Crystal record: NbPd6Cu (Cmmm)

This crystal was modelled from NbPd6Cu (P4/mmm) by rearranging the Cu and Nb atoms into a pattern of space group Cmmm.

How was it computed?
r2SCAN: meta-GGA DFT (our DFT code), gave the structure
HSE06: hybrid DFT (our DFT code), at the r2SCAN geometry
PBEsol: plane-wave DFT (VASP), relaxed for itself

Computing times, on virtual CPUs of a shared AMD EPYC server
Method | k-points | One run
r2SCAN (our DFT code) | 6×4×6 | 3.3 min on 2 CPUs
r2SCAN (GPAW) | 6×4×6 | not given
PBEsol (VASP) | 6×4×6 | not given
r2SCAN (our DFT code, second run) | 6×4×6 | 1.8 min on 2 CPUs
HSE06 (our DFT code) | 6×4×6 | 2.1 min on 16 CPUs
One run is the wall time to compute the 24-atom cell from scratch, at fixed geometry with those k-points, plus any analysis of its bands, orbitals and charges, which differs between methods.

HSE06 tends to make a metal's bands too wide and its moments too large, so a GGA is often nearer to measurement. The density of states is a broadened average over interpolated bands, and can be 20% or more from the value at the Fermi level itself. The k-mesh alone can make changes of about 3% in the density of states, so its trend here is hardly resolved.

Where are the atoms?
The crystal is orthorhombic, Cmmm (No. 65), with a = 5.520 Å, b = 16.525 Å, c = 7.770 Å. Its sites are Cu 4j (0, 0.3364, 1/2), 2a (0, 0, 0); Nb 2d (0, 0, 1/2), 4i (0, 0.3287, 0); Pd 4i (0, 0.1664, 0), 2b (0, 1/2, 0), 4j (0, 0.1645, 1/2), 2c (0, 1/2, 1/2), 8m (1/4, 1/4, 0.250), 16r (0.250, 0.0830, 0.249).

What does the calculation predict?
Method | Formation energy (eV/atom) | Volume per atom (Å³) | Density of states within 0.4 eV of E_F (states/eV per atom)
r2SCAN | −0.277 | 14.77 | 0.73
HSE06 | n/a | n/a | 0.52
PBEsol | −0.283 | 14.44 | 0.79

It has no band gap in r2SCAN, and the states at the Fermi level are mainly Pd d. It has none in HSE06 either.

What is known of its stability?
At 0 K, the machine-learned potential PET-OMat-S finds no imaginary vibration in a supercell of 48 atoms. In r2SCAN another ordering, of space group Cmmm, lies 30 meV/atom lower.